Trigonal CsAu2RhCl6 from first principles

This crystal was built from CsAg2RhCl6 (P-1) by replacing Ag by Au.

We optimised the atoms and lattice with plane-wave r2SCAN in our DFT code, keeping the symmetry. We then ran the hybrid HSE06 (VASP) on the result.

Computing times, on virtual CPUs of a shared AMD EPYC server
Method | k-points | One run
r2SCAN (our DFT code) | 5×5×5 | 77 s on 1 CPU
revTPSS (VASP) | 5×5×5 | not given
HSE06 (VASP) | 3×3×3 | not given
DD-RSH-CAM (VASP) | 3×3×3 | not given
One run is the wall time to compute the 10-atom cell from scratch, at fixed geometry with those k-points, plus any analysis of its bands, orbitals and charges, which differs between methods. One run of DD-RSH-CAM (VASP) leaves out the run for its permittivity.

An atom moved by 0.9 Å as the cell relaxed, so its bonds may not be those that it was built with. A machine-learned potential finds that this structure, once disturbed, distorts and gains at least 80 meV per atom.

Method | Band gap (eV) | Formation energy (eV/atom) | Volume per atom (Å³) | Mean static permittivity
r2SCAN | 1.55 | −0.825 | 30.36 | 8.4
HSE06 | 2.72 | n/a | n/a | n/a

In r2SCAN the gap is nearly direct; the valence edge is mainly Cl p, Rh d and Au d; the conduction edge is mainly Rh d and Cl p. The hybrid DD-RSH-CAM in the program VASP disagrees on the band gap, giving 4.03 eV. VdW-DF3-opt2 in the program Quantum ESPRESSO has no result, as its relaxation didn't settle in 14 steps.

At 0 K, r2SCAN finds no imaginary vibration at the zone centre, though PBEsol in our DFT code finds it unstable against strain.

The crystal is trigonal (R-3). Its primitive cell in JSON:
{"lattice_angstrom": [[6.7467, 0.0088, 0.0086], [3.3658, 5.8471, -0.0421], [3.366, -1.8821, 7.7213]], "species": ["Cl", "Cl", "Cl", "Cl", "Cl", "Cl", "Rh", "Au", "Au", "Cs"], "fractional": [[0.1137, 0.7279, 0.3232], [0.8863, 0.2721, 0.6768], [0.1647, 0.5631, 0.6768], [0.8353, 0.4369, 0.3232], [0.4047, 0.1585, 0.3232], [0.5953, 0.8415, 0.6768], [0.0, 0.5, 0.5], [0.4338, 0.7831, 0.3494], [0.5662, 0.2169, 0.6506], [0.0, 0.0, 0.0]]}